Relaxed structures: TaWN2

Biaxial strain was applied to TaWN2 in the (001) plane. Positive strain is tensile. Indices refer to the conventional cell of the ordered crystal (Cm). The atoms and the rest of the lattice relaxed, so that the only stress is the imposed one.

TaWN2 (Cm), relaxed in r2SCAN (VASP):
{"group": "Cm", "cell": {"a": 16.888, "b": 3.11, "c": 5.601, "beta": 90.49}, "sites": [["N", "2a", 0.0698, 0.5, 0.0304], ["N", "2a", 0.1152, 0, 0.4319], ["N", "2a", 0.2053, 0, 0.0494], ["N", "2a", 0.2956, 0.5, 0.5528], ["N", "2a", 0.3852, 0.5, 0.9433], ["N", "2a", 0.4302, 0, 0.5289], ["Ta", "2a", 0.2368, 0, 0.4091], ["Ta", "2a", 0.2628, 0.5, 0.9095], ["Ta", "2a", 0.4605, 0, 0.8871], ["W", "2a", 0.0392, 0.5, 0.398], ["W", "2a", 0.1116, 0, 0.8008], ["W", "2a", 0.3878, 0.5, 0.3087]]}

TaWN2 (Cm), relaxed in PBEsol (Quantum ESPRESSO):
{"group": "Cm", "cell": {"a": 16.965, "b": 3.067, "c": 5.539, "beta": 90.4}, "sites": [["N", "2a", 0.0703, 0.5, 0.0314], ["N", "2a", 0.1152, 0, 0.4318], ["N", "2a", 0.2033, 0, 0.0496], ["N", "2a", 0.2975, 0.5, 0.5523], ["N", "2a", 0.3847, 0.5, 0.942], ["N", "2a", 0.4301, 0, 0.5291], ["Ta", "2a", 0.2355, 0, 0.409], ["Ta", "2a", 0.264, 0.5, 0.9083], ["Ta", "2a", 0.4611, 0, 0.8888], ["W", "2a", 0.039, 0.5, 0.3979], ["W", "2a", 0.1116, 0, 0.8017], ["W", "2a", 0.3878, 0.5, 0.3079]]}

TaWN2 (Cm), -1.6% biaxial strain in the (001) plane, relaxed in r2SCAN (VASP):
{"group": "Cm", "cell": {"a": 16.616, "b": 3.06, "c": 5.67, "beta": 90.44}, "sites": [["N", "2a", 0.0697, 0.5, 0.0323], ["N", "2a", 0.1161, 0, 0.4341], ["N", "2a", 0.205, 0, 0.0515], ["N", "2a", 0.296, 0.5, 0.5545], ["N", "2a", 0.3845, 0.5, 0.9457], ["N", "2a", 0.43, 0, 0.5312], ["Ta", "2a", 0.2376, 0, 0.4049], ["Ta", "2a", 0.2622, 0.5, 0.9055], ["Ta", "2a", 0.4604, 0, 0.8848], ["W", "2a", 0.0389, 0.5, 0.395], ["W", "2a", 0.1117, 0, 0.8015], ["W", "2a", 0.388, 0.5, 0.3088]]}

TaWN2 (Cm), -1.6% biaxial strain in the (001) plane, relaxed in PBEsol (Quantum ESPRESSO):
{"group": "Cm", "cell": {"a": 16.693, "b": 3.017, "c": 5.608, "beta": 90.38}, "sites": [["N", "2a", 0.0703, 0.5, 0.0336], ["N", "2a", 0.1161, 0, 0.434], ["N", "2a", 0.203, 0, 0.0518], ["N", "2a", 0.2981, 0.5, 0.554], ["N", "2a", 0.384, 0.5, 0.9446], ["N", "2a", 0.4298, 0, 0.5316], ["Ta", "2a", 0.2362, 0, 0.4045], ["Ta", "2a", 0.2634, 0.5, 0.9033], ["Ta", "2a", 0.4609, 0, 0.8866], ["W", "2a", 0.0386, 0.5, 0.3956], ["W", "2a", 0.1117, 0, 0.8024], ["W", "2a", 0.388, 0.5, 0.3081]]}

TaWN2 (Cm), -0.8% biaxial strain in the (001) plane, relaxed in r2SCAN (VASP):
{"group": "Cm", "cell": {"a": 16.751, "b": 3.085, "c": 5.636, "beta": 90.46}, "sites": [["N", "2a", 0.0698, 0.5, 0.0314], ["N", "2a", 0.1157, 0, 0.433], ["N", "2a", 0.2051, 0, 0.0505], ["N", "2a", 0.2958, 0.5, 0.5537], ["N", "2a", 0.3848, 0.5, 0.9444], ["N", "2a", 0.4301, 0, 0.5301], ["Ta", "2a", 0.2372, 0, 0.407], ["Ta", "2a", 0.2625, 0.5, 0.9075], ["Ta", "2a", 0.4605, 0, 0.886], ["W", "2a", 0.0391, 0.5, 0.3965], ["W", "2a", 0.1117, 0, 0.8012], ["W", "2a", 0.3879, 0.5, 0.3087]]}

TaWN2 (Cm), -0.8% biaxial strain in the (001) plane, relaxed in PBEsol (Quantum ESPRESSO):
{"group": "Cm", "cell": {"a": 16.828, "b": 3.042, "c": 5.573, "beta": 90.39}, "sites": [["N", "2a", 0.0703, 0.5, 0.0326], ["N", "2a", 0.1157, 0, 0.4329], ["N", "2a", 0.2031, 0, 0.0508], ["N", "2a", 0.2978, 0.5, 0.5531], ["N", "2a", 0.3844, 0.5, 0.943], ["N", "2a", 0.4299, 0, 0.5304], ["Ta", "2a", 0.2358, 0, 0.4067], ["Ta", "2a", 0.2637, 0.5, 0.9057], ["Ta", "2a", 0.461, 0, 0.8878], ["W", "2a", 0.0388, 0.5, 0.3969], ["W", "2a", 0.1117, 0, 0.8021], ["W", "2a", 0.3879, 0.5, 0.3079]]}

TaWN2 (Cm), +0.8% biaxial strain in the (001) plane, relaxed in r2SCAN (VASP):
{"group": "Cm", "cell": {"a": 17.022, "b": 3.135, "c": 5.568, "beta": 90.53}, "sites": [["N", "2a", 0.0698, 0.5, 0.0293], ["N", "2a", 0.1147, 0, 0.4308], ["N", "2a", 0.2055, 0, 0.0483], ["N", "2a", 0.2954, 0.5, 0.552], ["N", "2a", 0.3856, 0.5, 0.9425], ["N", "2a", 0.4303, 0, 0.5275], ["Ta", "2a", 0.2363, 0, 0.4112], ["Ta", "2a", 0.2631, 0.5, 0.9116], ["Ta", "2a", 0.4606, 0, 0.8881], ["W", "2a", 0.0395, 0.5, 0.3993], ["W", "2a", 0.1115, 0, 0.8003], ["W", "2a", 0.3878, 0.5, 0.309]]}

TaWN2 (Cm), +0.8% biaxial strain in the (001) plane, relaxed in PBEsol (Quantum ESPRESSO):
{"group": "Cm", "cell": {"a": 17.1, "b": 3.091, "c": 5.506, "beta": 90.42}, "sites": [["N", "2a", 0.0704, 0.5, 0.0304], ["N", "2a", 0.1148, 0, 0.4309], ["N", "2a", 0.2034, 0, 0.0484], ["N", "2a", 0.2972, 0.5, 0.5514], ["N", "2a", 0.3851, 0.5, 0.9407], ["N", "2a", 0.4302, 0, 0.5278], ["Ta", "2a", 0.2351, 0, 0.4111], ["Ta", "2a", 0.2643, 0.5, 0.9107], ["Ta", "2a", 0.4612, 0, 0.8901], ["W", "2a", 0.0391, 0.5, 0.3991], ["W", "2a", 0.1115, 0, 0.8016], ["W", "2a", 0.3877, 0.5, 0.3078]]}

TaWN2 (Cm), +1.6% biaxial strain in the (001) plane, relaxed in r2SCAN (VASP):
{"group": "Cm", "cell": {"a": 17.157, "b": 3.16, "c": 5.534, "beta": 90.58}, "sites": [["N", "2a", 0.0698, 0.5, 0.028], ["N", "2a", 0.1142, 0, 0.4295], ["N", "2a", 0.2057, 0, 0.0472], ["N", "2a", 0.2952, 0.5, 0.5512], ["N", "2a", 0.386, 0.5, 0.9418], ["N", "2a", 0.4304, 0, 0.5259], ["Ta", "2a", 0.2358, 0, 0.4135], ["Ta", "2a", 0.2634, 0.5, 0.9139], ["Ta", "2a", 0.4607, 0, 0.8891], ["W", "2a", 0.0397, 0.5, 0.4006], ["W", "2a", 0.1114, 0, 0.7998], ["W", "2a", 0.3878, 0.5, 0.3095]]}

TaWN2 (Cm), +1.6% biaxial strain in the (001) plane, relaxed in PBEsol (Quantum ESPRESSO):
{"group": "Cm", "cell": {"a": 17.235, "b": 3.115, "c": 5.473, "beta": 90.43}, "sites": [["N", "2a", 0.0704, 0.5, 0.0291], ["N", "2a", 0.1143, 0, 0.4298], ["N", "2a", 0.2036, 0, 0.0471], ["N", "2a", 0.2969, 0.5, 0.5505], ["N", "2a", 0.3854, 0.5, 0.9397], ["N", "2a", 0.4304, 0, 0.5262], ["Ta", "2a", 0.2347, 0, 0.4136], ["Ta", "2a", 0.2646, 0.5, 0.9135], ["Ta", "2a", 0.4612, 0, 0.8911], ["W", "2a", 0.0394, 0.5, 0.4], ["W", "2a", 0.1114, 0, 0.8012], ["W", "2a", 0.3877, 0.5, 0.308]]}

TaWN2 (Cm), +1.6% biaxial strain in the (001) plane, other dimensions held, relaxed in r2SCAN (VASP):
{"group": "Cm", "cell": {"a": 17.157, "b": 3.16, "c": 5.601, "beta": 90.5}, "sites": [["N", "2a", 0.0692, 0.5, 0.0284], ["N", "2a", 0.1146, 0, 0.4318], ["N", "2a", 0.2061, 0, 0.0472], ["N", "2a", 0.2948, 0.5, 0.5509], ["N", "2a", 0.3858, 0.5, 0.9441], ["N", "2a", 0.4308, 0, 0.527], ["Ta", "2a", 0.2363, 0, 0.411], ["Ta", "2a", 0.263, 0.5, 0.9112], ["Ta", "2a", 0.4604, 0, 0.888], ["W", "2a", 0.0397, 0.5, 0.4003], ["W", "2a", 0.1115, 0, 0.8004], ["W", "2a", 0.3878, 0.5, 0.3096]]}

TaWN2 (Cm), +1.6% biaxial strain in the (001) plane, other dimensions held, relaxed in PBEsol (Quantum ESPRESSO):
{"group": "Cm", "cell": {"a": 17.235, "b": 3.115, "c": 5.54, "beta": 90.4}, "sites": [["N", "2a", 0.0698, 0.5, 0.0295], ["N", "2a", 0.1147, 0, 0.4322], ["N", "2a", 0.204, 0, 0.0471], ["N", "2a", 0.2967, 0.5, 0.5504], ["N", "2a", 0.3853, 0.5, 0.9424], ["N", "2a", 0.4307, 0, 0.5271], ["Ta", "2a", 0.235, 0, 0.4108], ["Ta", "2a", 0.2643, 0.5, 0.9105], ["Ta", "2a", 0.461, 0, 0.8899], ["W", "2a", 0.0394, 0.5, 0.3996], ["W", "2a", 0.1114, 0, 0.8018], ["W", "2a", 0.3877, 0.5, 0.3086]]}
